Relaxed structures: Cd3InAlO6

In Cd3InAlO6, every Al atom was replaced by Sc or Ga. Each began in the structure of Cd3InAlO6, and the atoms and the lattice relaxed within its symmetry.

Cd3InGaO6 (R3m), held on the lattice of Cd3InAlO6, relaxed in PBEsol (VASP):
{"group": "R3m", "cell": {"a": 3.434, "c": 45.543}, "sites": [["Cd", "3a", 0, 0, 0.1318], ["Cd", "3a", 0, 0, 0.2644], ["Cd", "3a", 0, 0, 0.7317], ["Ga", "3a", 0, 0, 0.9981], ["In", "3a", 0, 0, 0.8648], ["O", "3a", 0, 0, 0.0842], ["O", "3a", 0, 0, 0.1986], ["O", "3a", 0, 0, 0.3126], ["O", "3a", 0, 0, 0.6839], ["O", "3a", 0, 0, 0.8173], ["O", "3a", 0, 0, 0.9126]]}
